Relaxed structures: La3HfSb5

One point defect at a time was put into La3HfSb5: Sb vacancy (7-fold site); La vacancy; Sb-on-Hf antisite. The perfect cell has 36 atoms. Its lattice was held, and the atoms relaxed.

La3HfSb5 (P63/mcm), relaxed in r2SCAN:
{"group": "P6_3/mcm", "cell": {"a": 9.663, "c": 6.411}, "sites": [["Hf", "2b", 0, 0, 0], ["La", "6g", 0, 0.382, 0.25], ["Sb", "4d", "1/3", "2/3", 0], ["Sb", "6g", 0, 0.2548, 0.75]]}

La3HfSb5 (P63/mcm), relaxed in PBEsol:
{"group": "P6_3/mcm", "cell": {"a": 9.499, "c": 6.293}, "sites": [["Hf", "2b", 0, 0, 0], ["La", "6g", 0, 0.3827, 0.25], ["Sb", "4d", "1/3", "2/3", 0], ["Sb", "6g", 0, 0.2593, 0.75]]}

A neutral Sb vacancy (7-fold site) in La3HfSb5 (P63/mcm), 36-atom cell, relaxed in r2SCAN:
{"group": "Amm2", "cell": {"a": 12.821, "b": 16.737, "c": 9.663}, "sites": [["Hf", "4c", 0.1219, 0, 0.0011], ["Hf", "4c", 0.3684, 0, 0.0154], ["La", "2a", 0, 0, 0.3784], ["La", "2b", 0.5, 0, 0.3749], ["La", "4c", 0.24, 0, 0.6161], ["La", "4d", 0, 0.1902, 0.8058], ["La", "4e", 0.5, 0.1934, 0.811], ["La", "8f", 0.2499, 0.1921, 0.1905], ["Sb", "2a", 0, 0, 0.7422], ["Sb", "4c", 0.2463, 0, 0.2588], ["Sb", "4d", 0, 0.1294, 0.1246], ["Sb", "4e", 0.5, 0.1272, 0.1242], ["Sb", "8f", 0.124, 0.1676, 0.498], ["Sb", "8f", 0.2585, 0.1245, 0.8704], ["Sb", "8f", 0.3772, 0.1625, 0.5035]]}

A neutral Sb vacancy (7-fold site) in La3HfSb5 (P63/mcm), 36-atom cell, relaxed in PBEsol:
{"group": "Amm2", "cell": {"a": 12.586, "b": 16.453, "c": 9.499}, "sites": [["Hf", "4c", 0.1231, 0, 0.0018], ["Hf", "4c", 0.3711, 0, 0.0121], ["La", "2a", 0, 0, 0.3812], ["La", "2b", 0.5, 0, 0.3767], ["La", "4c", 0.2431, 0, 0.6165], ["La", "4d", 0, 0.1904, 0.8071], ["La", "4e", 0.5, 0.1901, 0.8079], ["La", "8f", 0.2501, 0.1925, 0.1908], ["Sb", "2a", 0, 0, 0.7391], ["Sb", "4c", 0.2474, 0, 0.2622], ["Sb", "4d", 0, 0.1311, 0.1282], ["Sb", "4e", 0.5, 0.1299, 0.1269], ["Sb", "8f", 0.1246, 0.1673, 0.4987], ["Sb", "8f", 0.2562, 0.1268, 0.8691], ["Sb", "8f", 0.3765, 0.1641, 0.5006]]}

A neutral La vacancy in La3HfSb5 (P63/mcm), 36-atom cell, relaxed in r2SCAN:
{"group": "Amm2", "cell": {"a": 12.821, "b": 16.737, "c": 9.663}, "sites": [["Hf", "4c", 0.1246, 0, 0.9954], ["Hf", "4c", 0.376, 0, 0.0041], ["La", "2a", 0, 0, 0.3833], ["La", "4c", 0.2625, 0, 0.6063], ["La", "4d", 0, 0.1913, 0.81], ["La", "4e", 0.5, 0.1891, 0.8094], ["La", "8f", 0.2523, 0.1891, 0.1921], ["Sb", "2a", 0, 0, 0.7419], ["Sb", "2b", 0.5, 0, 0.7503], ["Sb", "4c", 0.2495, 0, 0.2512], ["Sb", "4d", 0, 0.1259, 0.1272], ["Sb", "4e", 0.5, 0.1245, 0.1382], ["Sb", "8f", 0.1246, 0.1675, 0.5016], ["Sb", "8f", 0.2511, 0.126, 0.8702], ["Sb", "8f", 0.3778, 0.1702, 0.5006]]}

A neutral La vacancy in La3HfSb5 (P63/mcm), 36-atom cell, relaxed in PBEsol:
{"group": "Amm2", "cell": {"a": 12.586, "b": 16.453, "c": 9.499}, "sites": [["Hf", "4c", 0.1247, 0, 0.9958], ["Hf", "4c", 0.3759, 0, 0.0026], ["La", "2a", 0, 0, 0.3829], ["La", "4c", 0.2589, 0, 0.608], ["La", "4d", 0, 0.1918, 0.8093], ["La", "4e", 0.5, 0.1898, 0.8098], ["La", "8f", 0.2517, 0.1894, 0.1922], ["Sb", "2a", 0, 0, 0.7377], ["Sb", "2b", 0.5, 0, 0.7438], ["Sb", "4c", 0.2506, 0, 0.256], ["Sb", "4d", 0, 0.1281, 0.1289], ["Sb", "4e", 0.5, 0.1257, 0.1419], ["Sb", "8f", 0.1254, 0.1674, 0.5014], ["Sb", "8f", 0.2508, 0.1287, 0.8681], ["Sb", "8f", 0.3771, 0.1686, 0.5001]]}

A neutral Sb-on-Hf antisite in La3HfSb5 (P63/mcm), 36-atom cell, relaxed in r2SCAN:
{"group": "P-31m", "cell": {"a": 9.663, "c": 12.821}, "sites": [["Hf", "1b", 0, 0, 0.5], ["Hf", "2e", 0, 0, 0.2397], ["La", "6k", 0, 0.3798, 0.1238], ["La", "6k", 0, 0.3839, 0.6233], ["Sb", "1a", 0, 0, 0], ["Sb", "2c", "1/3", "2/3", 0], ["Sb", "2d", "1/3", "2/3", 0.5], ["Sb", "4h", "1/3", "2/3", 0.2491], ["Sb", "6k", 0, 0.2528, 0.374], ["Sb", "6k", 0, 0.2671, 0.8696]]}

A neutral Sb-on-Hf antisite in La3HfSb5 (P63/mcm), 36-atom cell, relaxed in PBEsol:
{"group": "P-31m", "cell": {"a": 9.499, "c": 12.586}, "sites": [["Hf", "1b", 0, 0, 0.5], ["Hf", "2e", 0, 0, 0.2397], ["La", "6k", 0, 0.3794, 0.1234], ["La", "6k", 0, 0.3851, 0.623], ["Sb", "1a", 0, 0, 0], ["Sb", "2c", "1/3", "2/3", 0], ["Sb", "2d", "1/3", "2/3", 0.5], ["Sb", "4h", "1/3", "2/3", 0.2493], ["Sb", "6k", 0, 0.257, 0.3739], ["Sb", "6k", 0, 0.2726, 0.869]]}
